Computed properties of V4MnIr5 (P4/mmm)

The starting structure is a calculated one from the Alexandria database (agm003646968).

Method
VASP relaxed the cell in PBEsol, with PBE PAW potentials (V_sv, Mn_pv, Ir), a 500 eV cutoff, Gaussian smearing of 0.1 eV. That geometry also served for r2SCAN (Quantum ESPRESSO). A copy was also relaxed with the machine-learned potential SevenNet-l3i5.

Computing times, on virtual CPUs of a shared Intel Xeon server
Method | k-points | One run
PBEsol (VASP) | 11×11×2 | not given
r2SCAN (Quantum ESPRESSO) | 11×11×2 | 31 min on 16 CPUs
SevenNet-l3i5 | n/a | under 1 s on 1 CPU
PBEsol+DMFT (w2dynamics) | 14×14×2 | not given
One run is the wall time to compute the 10-atom cell from scratch, at fixed geometry with those k-points, plus any analysis of its bands, orbitals and charges, which differs between methods. DMFT's k-points and times are for primitive cells, which can have fewer atoms, and one run covers its bands and all the iterations of its loop.

The formation energy's elemental references include antiferromagnetic fcc Mn. The density of states is a broadened average over interpolated bands, and can be 20% or more from the value at the Fermi level itself. The spins were started parallel, and another order may lie lower.

Properties
Formation energy (eV/atom): PBEsol gives −0.434, SevenNet-l3i5 gives −0.483
Bulk modulus (GPa): SevenNet-l3i5 gives 281
Density of states within 0.4 eV of E_F (states/eV per atom): PBEsol gives 1.07, r2SCAN gives 0.86

Stability
At 0 K, SevenNet-l3i5 finds no imaginary vibration at the zone centre.

Structure
Tetragonal, P4/mmm (No. 123), with a = 2.692 Å, c = 18.290 Å
V 2g (0, 0, 0.1984), 2g (0, 0, 0.3994)
Mn 1a (0, 0, 0)
Ir 1d (1/2, 1/2, 1/2), 2h (1/2, 1/2, 0.0955), 2h (1/2, 1/2, 0.2987)